V2Ag4GaSi (R-3m)

V2Ag4GaSi was derived from Mn2Ag4GaSn (R-3m; itself made from Ni2MnSn by substitution) by replacing Sn by Si, then replacing Mn by V.

PBE: plane-wave DFT (GPAW), gave the structure
SevenNet-l3i5: machine-learned potential, relaxed for itself

Computing times, on virtual CPUs of a shared server
Method | k-points | One run
PBE (GPAW) | 9×9×9 | 6 min on 8 CPUs
SevenNet-l3i5 | n/a | under 1 s on 1 CPU
One run is the wall time to compute the 8-atom cell from scratch, at fixed geometry with those k-points, plus any analysis of its bands, orbitals and charges, which differs between methods.

A machine-learned potential finds that this structure, once disturbed, distorts and gains at least 124 meV per atom. The density of states is a broadened average over interpolated bands, and can be 20% or more from the value at the Fermi level itself. The spins were started parallel, and another order may lie lower.

{"space_group": "R-3m (No. 166, hexagonal axes)", "abc_angstrom": [4.526, 4.526, 22.169], "angles": [90, 90, 120], "sites": [["V", "6c", 0, 0, 0.2503], ["Ga", "3a", 0, 0, 0], ["Ag", "6c", 0, 0, 0.3758], ["Ag", "6c", 0, 0, 0.1257], ["Si", "3b", 0, 0, 0.5]]}

At 0 K, SevenNet-l3i5 finds almost no stiffness against one strain. In PBE it is unstable against its elements.

Method | Formation energy (eV/atom) | Spin moment per atom (μB) | Volume per atom (Å³) | Density of states at E_F (states/eV per atom)
PBE | 0.326 | 0.59 | 16.39 | 0.93
SevenNet-l3i5 | 0.248 | n/a | 16.42 | n/a

It has no band gap in PBE, and the states at the Fermi level are mainly V d.